Relaxed structures: PbSnSSe

Films of PbSnSSe with (11-20) faces were cut to different thicknesses. Each has the bulk's composition, and bare surfaces. The in-plane lattice was held at the bulk's, and all atoms relaxed.

The (11-20) surface of PbSnSSe (R3m), 4.2 Å film, relaxed in PBEsol (Quantum ESPRESSO):
8
Lattice="7.2541 0.0049 0 -2.4173 6.8309 0 0 0 15.0952" pbc="T T F"
Sn 5.947 3.523 6.543
Pb 1.215 6.79 6.499
Se 1.208 1.649 6.711
S 3.721 5.127 6.981
S 4.93 1.712 8.115
Se 0 5.065 8.384
Sn 7.156 0.108 8.552
Pb 2.424 3.374 8.596

The (11-20) surface of PbSnSSe (R3m), 6.3 Å film, relaxed in PBEsol (Quantum ESPRESSO):
12
Lattice="7.2541 0.0049 0 -2.4173 6.8309 0 0 0 17.1904" pbc="T T F"
Se 1.311 1.537 6.537
Pb 3.576 0.168 6.583
Sn 5.752 3.522 6.636
S 3.866 5.043 6.718
S 4.886 1.735 8.595
Pb 2.394 3.389 8.595
Se -0.024 5.11 8.595
Sn -2.407 6.829 8.595
S 3.866 5.043 10.472
Pb 3.576 0.168 10.608
Sn 5.752 3.522 10.555
Se 1.311 1.537 10.654

The (11-20) surface of PbSnSSe (R3m), 8.4 Å film, relaxed in PBEsol (Quantum ESPRESSO):
16
Lattice="7.2541 0.0049 0 -2.4173 6.8309 0 0 0 19.2855" pbc="T T F"
Pb 3.62 0.048 6.416
Sn 5.859 3.502 6.519
Se 1.214 1.644 6.597
S 3.749 5.115 6.776
S 4.914 1.686 8.182
Se 0.024 5.092 8.292
Sn 7.193 0.048 8.429
Pb 2.447 3.383 8.5
Pb 1.238 6.798 10.786
Sn 5.984 3.463 10.857
Se 1.233 1.676 10.993
S 3.705 5.101 11.104
S 4.957 1.7 12.509
Se 0.005 5.059 12.688
Sn 7.067 0.087 12.767
Pb 2.412 3.464 12.87
